Relaxed structures: UAl4

Films of UAl4 with (100) faces were cut to different thicknesses. Each has the bulk's composition, and bare surfaces. The in-plane lattice was held at the bulk's, and all atoms relaxed.

UAl4 (Imma), spin-polarized, not the ground state, relaxed in PBEsol:
{"group": "Imma", "cell": {"a": 4.345, "b": 6.117, "c": 13.685}, "sites": [["Al", "4b", 0, 0, 0.5], ["Al", "4e", 0, 0.25, 0.1105], ["Al", "8h", 0, 0.021, 0.3013], ["U", "4e", 0, 0.25, 0.8886]]}

The (100) surface of UAl4 (Imma), 4.3 Å film, spin-polarized, not the ground state, relaxed in PBEsol:
20
Lattice="13.685 0 0 0 6.1171 0 0 0 15.1724" pbc="T T F"
Al 2.827 0.166 6.364
Al 2.827 2.893 6.364
Al 10.858 3.225 6.364
Al 10.858 5.951 6.364
Al 0 0 6.6
Al 0 3.059 6.6
Al 5.266 1.529 6.708
U 8.399 1.529 6.723
U 5.286 4.588 6.723
Al 8.419 4.588 6.708
U 12.129 1.529 8.449
U 1.556 4.588 8.449
Al 1.577 1.529 8.464
Al 12.108 4.588 8.464
Al 6.843 0 8.572
Al 6.843 3.059 8.572
Al 4.016 0.166 8.809
Al 4.016 2.893 8.809
Al 9.669 3.225 8.809
Al 9.669 5.951 8.809

The (100) surface of UAl4 (Imma), 6.5 Å film, spin-polarized, not the ground state, relaxed in PBEsol:
30
Lattice="13.685 0 0 0 6.1171 0 0 0 17.3448" pbc="T T F"
Al 2.784 0.097 6.373
Al 2.784 2.961 6.373
Al 10.901 3.156 6.373
Al 10.901 6.02 6.373
Al 5.232 1.529 6.579
U 8.304 1.529 6.558
U 5.381 4.588 6.558
Al 8.453 4.588 6.579
Al 0 0 6.773
Al 0 3.059 6.773
Al 6.843 0 8.672
Al 4.106 0.14 8.672
Al 1.545 1.529 8.672
U 12.056 1.529 8.672
Al 4.106 2.919 8.672
Al 6.843 3.059 8.672
Al 9.579 3.198 8.672
U 1.629 4.588 8.672
Al 12.14 4.588 8.672
Al 9.579 5.977 8.672
Al 0 0 10.572
Al 0 3.059 10.572
Al 5.232 1.529 10.766
U 8.304 1.529 10.787
U 5.381 4.588 10.787
Al 8.453 4.588 10.766
Al 2.784 0.097 10.972
Al 2.784 2.961 10.972
Al 10.901 3.156 10.972
Al 10.901 6.02 10.972
